Li2FeF4 (P4122)

The starting structure is Materials Project mp-849283.

VASP relaxed the atoms and the lattice in PBE+U, with PBE PAW potentials (Li_sv, F, Fe_pv), a 520 eV cutoff, Gaussian smearing of 0.05 eV, U = 5.3 eV on Fe d and 4×4×3 k-points along the computed cell's own vectors. r2SCAN was run once at that geometry, with no U, from the same starting spins. The spins are collinear and spin–orbit coupling is left out, so no moment has an orbital part. An atom's moment is the part within a sphere round it, so the atoms' moments needn't add up to the cell's. In a test, such moments on V to Ni lay typically 0.2 to 0.4 μB from measured ordered moments. In a test, a search of spin orders like the one below ended with antiparallel spins for three in four known antiferromagnets, and with parallel ones for seven in eight ferromagnets.

Computing times, on virtual CPUs of a shared server
Method | k-points | Work | Runs | Total CPU time
PBE+U (VASP) | 4×4×3 | 1 cell of 28 atoms, relaxed | 6 | 9.7 h
r2SCAN (VASP) | 4×4×3 | 1 cell of 28 atoms, fixed geometry | 1 | 88 min
A total includes any relaxation, mostly from another method's geometry, and further runs for band edges, spin states, other properties or references, whose cells and meshes can differ.

The PBE+U formation energy is against the pure elements, each relaxed by the same method but with no U on Fe. It includes the fitted corrections of Wang et al. (2021) that the Materials Project uses: −0.462 eV for each F and −2.256 eV for each Fe. In a test on known compounds, such values lay typically 0.05 eV per atom from measured enthalpies, and over 0.18 in one case of ten. It doesn't show whether the crystal is stable against other compounds.

The crystal is tetragonal, P4122 (No. 91), with a = 6.012 Å, c = 8.582 Å. These and the sites are of the conventional cell, and the computed one has 28 atoms.

Element | Site | Position | Spin moment in PBE+U (μB) | Spin moment in r2SCAN (μB)
Li | 4c | 0.2497, 0.2497, 0.3750 | 0.00 | 0.00
Li | 4b | 1/2, 0.2819, 0 | 0.00 | 0.00
F | 8d | 0.7535, 0.0189, 0.0026 | 0.04 | 0.06
F | 8d | 0.5019, 0.2519, 0.2382 | 0.02 | 0.04
Fe | 4a | 0, 0.2683, 0 | 3.78 | 3.71

Property | Method and value
Net spin moment of the 28-atom cell | PBE+U gives 16.00 μB, r2SCAN gives 16.00 μB
Formation energy | PBE+U gives −2.927 eV/atom
Volume | PBE+U gives 11.08 Å³ per atom

In PBE+U the state given has parallel spins, and a gap at the computed k-points. Its spins started with sizes of 5 μB on Fe. The crystal was first relaxed from a start with parallel spins, and two other patterns of signs were then tried at that geometry. The first state is the one given. The nearest other had antiparallel spins that cancel, and lay within 1 meV per atom of Fe of it, above or below. So small a difference leaves the true order open. The relaxation kept the symmetry of the atoms and their starting spins. Any distortions of under 0.02 Å were then averaged out.